Crystal record: VMoCo3Ni (C2)

This crystal was derived from VMoNi4 (C2/m; itself made from VNi2 by substitution) by replacing 75% of the Ni by Co in an ordered pattern.

PBE: plane-wave DFT (VASP), gave the structure
PET-OMat-S: machine-learned potential, relaxed for itself

Computing times, on virtual CPUs of a shared server
Method | k-points | One run
PBE (VASP) | 10×10×9 | 3.1 min on 12 CPUs
PET-OMat-S | n/a | under 1 s on 1 CPU
One run is the wall time to compute the 6-atom cell from scratch, at fixed geometry with those k-points, plus any analysis of its bands, orbitals and charges, which differs between methods.

The density of states is a broadened average over interpolated bands, and can be 20% or more from the value at the Fermi level itself. The spins were started parallel, and another order may lie lower.

data_VMoCo3Ni
_symmetry_space_group_name_H-M 'C2'
_symmetry_Int_Tables_number 5
_cell_length_a 4.405
_cell_length_b 7.698
_cell_length_c 4.408
_cell_angle_alpha 90
_cell_angle_beta 108.9
_cell_angle_gamma 90
loop_
_atom_site_label
_atom_site_fract_x
_atom_site_fract_y
_atom_site_fract_z
V1 0 0.9995 0
Co1 0 0.328 0
Ni1 0 0.6725 0
Co2 0 0.8311 0.5
Co3 0 0.1698 0.5
Mo1 0 0.499 0.5

Formation energy (eV/atom): PBE gives −0.046, PET-OMat-S gives −0.041
Spin moment per atom (μB): PBE gives 0.28
Volume per atom (Å³): PBE gives 11.78, PET-OMat-S gives 11.76
Bulk modulus (GPa): PET-OMat-S gives 210
Density of states within 0.4 eV of E_F (states/eV per atom): PBE gives 1.29

It has no band gap in PBE, and the states at the Fermi level are mainly Co d. In Quantum ESPRESSO, PBE gives a spin moment per atom of 0.35 μB.

At 0 K, PET-OMat-S finds no imaginary vibration in a supercell of 48 atoms. Its PBE energy of mixing from VMoNi4 and VMoCo4 in the C2/m structure is +9 meV/atom.